Relaxed structures: Si5C3Ge2

One point defect at a time was put into Si5C3Ge2: Si-on-C antisite (site 1 of 3); C vacancy (site 2 of 3); Si-on-C antisite (site 2 of 3). The perfect cell has 30 atoms. Its lattice was held, and the atoms relaxed.

Si5C3Ge2 (P3m1), relaxed in PBE (Quantum ESPRESSO):
{"group": "P3m1", "cell": {"a": 3.283, "c": 14.867}, "sites": [["C", "1a", 0, 0, 0.4351], ["C", "1c", "2/3", "1/3", 0.2668], ["C", "1c", "2/3", "1/3", 0.8498], ["Ge", "1a", 0, 0, 0.0663], ["Ge", "1b", "1/3", "2/3", 0.6509], ["Si", "1a", 0, 0, 0.2285], ["Si", "1a", 0, 0, 0.5637], ["Si", "1b", "1/3", "2/3", 0.8133], ["Si", "1c", "2/3", "1/3", 0.3969], ["Si", "1c", "2/3", "1/3", 0.9787]]}

A neutral Si-on-C antisite (site 1 of 3) in Si5C3Ge2 (P3m1), 30-atom cell, relaxed in PBE (Quantum ESPRESSO):
{"group": "P31m", "cell": {"a": 5.686, "c": 14.867}, "sites": [["C", "1a", 0, 0, 0.7341], ["C", "2b", "1/3", "2/3", 0.1498], ["C", "2b", "1/3", "2/3", 0.7312], ["C", "3c", 0, 0.6673, 0.5664], ["Ge", "3c", 0, 0.3429, 0.3526], ["Ge", "3c", 0, 0.6449, 0.9291], ["Si", "1a", 0, 0, 0.1504], ["Si", "1a", 0, 0, 0.6044], ["Si", "1a", 0, 0, 0.9983], ["Si", "2b", "1/3", "2/3", 0.0226], ["Si", "2b", "1/3", "2/3", 0.6028], ["Si", "3c", 0, 0.3816, 0.1936], ["Si", "3c", 0, 0.6634, 0.7692], ["Si", "3c", 0, 0.6772, 0.4391]]}

A neutral C vacancy (site 2 of 3) in Si5C3Ge2 (P3m1), 30-atom cell, relaxed in PBE (Quantum ESPRESSO):
{"group": "P31m", "cell": {"a": 5.686, "c": 14.867}, "sites": [["C", "2b", "1/3", "2/3", 0.56], ["C", "3c", 0, 0.3316, 0.1452], ["C", "3c", 0, 0.3413, 0.7309], ["Ge", "1a", 0, 0, 0.9248], ["Ge", "2b", "1/3", "2/3", 0.9327], ["Ge", "3c", 0, 0.7272, 0.3497], ["Si", "1a", 0, 0, 0.53], ["Si", "1a", 0, 0, 0.7581], ["Si", "2b", "1/3", "2/3", 0.4314], ["Si", "2b", "1/3", "2/3", 0.7701], ["Si", "3c", 0, 0.3257, 0.0174], ["Si", "3c", 0, 0.3583, 0.5992], ["Si", "3c", 0, 0.6644, 0.1851]]}

A neutral Si-on-C antisite (site 2 of 3) in Si5C3Ge2 (P3m1), 30-atom cell, relaxed in PBE (Quantum ESPRESSO):
{"group": "P31m", "cell": {"a": 5.686, "c": 14.867}, "sites": [["C", "2b", "1/3", "2/3", 0.5697], ["C", "3c", 0, 0.331, 0.1483], ["C", "3c", 0, 0.3401, 0.7392], ["Ge", "1a", 0, 0, 0.9319], ["Ge", "2b", "1/3", "2/3", 0.937], ["Ge", "3c", 0, 0.6338, 0.3441], ["Si", "1a", 0, 0, 0.4022], ["Si", "1a", 0, 0, 0.5523], ["Si", "1a", 0, 0, 0.7708], ["Si", "2b", "1/3", "2/3", 0.4415], ["Si", "2b", "1/3", "2/3", 0.7782], ["Si", "3c", 0, 0.3283, 0.0211], ["Si", "3c", 0, 0.3683, 0.6101], ["Si", "3c", 0, 0.6624, 0.1839]]}
